Relaxed structures: Ti6GaSi

One point defect at a time was put into Ti6GaSi: Ti vacancy (site 1 of 2); Ga-on-Ti antisite (site 1 of 2); Ti vacancy (site 2 of 2). The perfect cell has 24 atoms. Its lattice was held, and the atoms relaxed.

A neutral Ti vacancy (site 1 of 2) in Ti6GaSi (P-6m2), 24-atom cell, relaxed in r2SCAN:
23
Lattice="-2.8273 -4.8971 -4.5628 -2.8273 4.8971 -4.5628 5.6547 0 -4.5628" pbc="T T T"
Ti 1.332 0.889 -11.511
Ti 0.013 -1.588 -11.395
Ti -1.428 0.783 -11.401
Ti 1.401 2.437 -9.165
Ti 1.683 -2.496 -9.104
Ti -1.409 -2.432 -9.086
Ga 0.09 -0.052 -9.126
Ti -2.772 -0.019 -9.127
Ti -1.369 2.41 -9.124
Ga 2.782 4.843 -9.139
Si -2.859 -1.608 -6.909
Ti -1.392 0.845 -6.85
Ti 1.381 0.783 -6.856
Si 2.79 -1.617 -6.78
Ti 4.208 0.835 -6.844
Si -0.012 3.272 -6.844
Ti -1.523 -4.028 -6.733
Ti -0.104 -1.598 -6.74
Ti -2.652 -0.209 -4.584
Ti -1.392 2.528 -4.589
Ti 2.769 -0.059 -4.537
Ga 0.025 0.067 -4.549
Ti -0.101 -1.565 -2.392

A neutral Ti vacancy (site 1 of 2) in Ti6GaSi (P-6m2), 24-atom cell, relaxed in PBEsol:
23
Lattice="-2.798 -4.8463 -4.5384 -2.798 4.8463 -4.5384 5.5961 0 -4.5384" pbc="T T T"
Ti 1.33 0.884 -11.449
Ti 0.011 -1.574 -11.338
Ti -1.409 0.791 -11.337
Ti 1.677 -2.46 -9.056
Ga 0.094 -0.055 -9.077
Ti -2.75 -0.012 -9.085
Ti -1.365 2.388 -9.069
Ti 1.388 2.402 -9.113
Ga 2.755 4.795 -9.089
Ti -1.387 -2.403 -9.041
Si -2.832 -1.59 -6.883
Ti -1.389 0.825 -6.817
Ti 1.369 0.777 -6.815
Ti 4.155 0.832 -6.808
Si -0.012 3.238 -6.808
Ti -1.505 -3.985 -6.704
Ti -0.101 -1.594 -6.705
Si 2.759 -1.599 -6.733
Ti -2.627 -0.223 -4.559
Ti -1.386 2.49 -4.569
Ti 2.747 -0.045 -4.507
Ga 0.023 0.063 -4.526
Ti -0.099 -1.55 -2.373

A neutral Ga-on-Ti antisite (site 1 of 2) in Ti6GaSi (P-6m2), 24-atom cell, relaxed in r2SCAN:
24
Lattice="-2.8273 -4.8971 -4.5628 -2.8273 4.8971 -4.5628 5.6547 0 -4.5628" pbc="T T T"
Ti 0.015 -1.581 -11.404
Ti -1.417 0.781 -11.373
Ti 1.363 0.828 -11.428
Ti 1.591 -2.473 -9.118
Ti -1.429 -2.405 -9.112
Ti -2.826 -0.034 -9.14
Ga 0.052 -0.03 -9.126
Ti 1.369 2.44 -9.139
Ti -1.384 2.465 -9.111
Ga 2.778 4.866 -9.124
Si -2.84 -1.61 -6.917
Ti -1.385 0.837 -6.878
Ti -0.035 -1.594 -6.823
Si 2.802 -1.633 -6.771
Ti 1.377 0.778 -6.847
Ti 4.188 0.847 -6.844
Si -0.013 3.272 -6.844
Ga -1.312 -2.507 -4.563
Ti -2.717 -0.142 -4.571
Ga 0.002 0.058 -4.564
Ti -1.386 2.494 -4.584
Ti 2.802 -0.047 -4.542
Ti -0.069 -1.543 -2.299
Ti 1.302 0.832 -2.263

A neutral Ga-on-Ti antisite (site 1 of 2) in Ti6GaSi (P-6m2), 24-atom cell, relaxed in PBEsol:
24
Lattice="-2.798 -4.8463 -4.5384 -2.798 4.8463 -4.5384 5.5961 0 -4.5384" pbc="T T T"
Ti 1.357 0.816 -11.366
Ti 0.01 -1.57 -11.345
Ti -1.406 0.779 -11.318
Ti -1.408 -2.385 -9.063
Ti 1.561 -2.441 -9.07
Ti -2.79 -0.03 -9.094
Ga 0.05 -0.029 -9.077
Ti -1.369 2.431 -9.059
Ti 1.362 2.412 -9.091
Ga 2.753 4.82 -9.074
Si -2.808 -1.593 -6.878
Ti -0.028 -1.583 -6.788
Ti -1.378 0.829 -6.836
Ti 1.365 0.777 -6.809
Ti 4.14 0.841 -6.808
Si -0.012 3.238 -6.808
Si 2.774 -1.618 -6.738
Ti -1.373 2.468 -4.557
Ga -1.307 -2.476 -4.538
Ti -2.702 -0.132 -4.545
Ti 2.773 -0.045 -4.52
Ga 0 0.053 -4.541
Ti -0.062 -1.533 -2.284
Ti 1.297 0.82 -2.254

A neutral Ti vacancy (site 2 of 2) in Ti6GaSi (P-6m2), 24-atom cell, relaxed in r2SCAN:
23
Lattice="-2.8273 -4.8971 -4.5628 -2.8273 4.8971 -4.5628 5.6547 0 -4.5628" pbc="T T T"
Ti -0.183 -1.479 -11.389
Ti 1.189 0.897 -11.425
Ti -1.29 2.402 -9.252
Ti -2.759 -0.061 -9.224
Ga 0.021 -0.026 -9.087
Ti 1.419 2.446 -9.126
Ti 1.501 -2.477 -9.027
Ti -1.437 0.801 -6.888
Si -0.031 3.163 -6.859
Ti -1.436 -4.023 -6.847
Si -2.909 -1.585 -6.844
Ti -0.061 -1.642 -6.841
Si 2.9 -1.555 -6.83
Ti 1.419 0.732 -6.817
Ti 4.242 0.844 -6.8
Ti -1.43 -2.404 -4.578
Ti -2.827 -0.051 -4.578
Ga 0.024 -0.014 -4.563
Ti 1.367 2.44 -4.548
Ti -1.369 2.474 -4.547
Ti 2.93 -0.084 -4.436
Ti 0.076 -1.595 -2.308
Ga 0.033 -0.005 -0.039

A neutral Ti vacancy (site 2 of 2) in Ti6GaSi (P-6m2), 24-atom cell, relaxed in PBEsol:
23
Lattice="-2.798 -4.8463 -4.5384 -2.798 4.8463 -4.5384 5.5961 0 -4.5384" pbc="T T T"
Ti 1.175 0.881 -11.363
Ti -0.175 -1.458 -11.329
Ti -2.733 -0.052 -9.174
Ti -1.281 2.378 -9.197
Ti 1.41 2.417 -9.077
Ti 1.477 -2.453 -8.98
Ga 0.022 -0.025 -9.031
Ti -1.409 -3.987 -6.816
Si -2.886 -1.565 -6.808
Ti -0.05 -1.633 -6.8
Si 2.868 -1.541 -6.794
Ti 1.41 0.733 -6.777
Ti -1.431 0.791 -6.849
Ti 4.195 0.844 -6.767
Si -0.029 3.133 -6.821
Ti -1.417 -2.387 -4.557
Ti -2.798 -0.048 -4.55
Ga 0.024 -0.014 -4.538
Ti -1.357 2.447 -4.527
Ti 1.358 2.42 -4.519
Ti 2.896 -0.08 -4.418
Ti 0.07 -1.588 -2.3
Ga 0.033 -0.006 -0.046
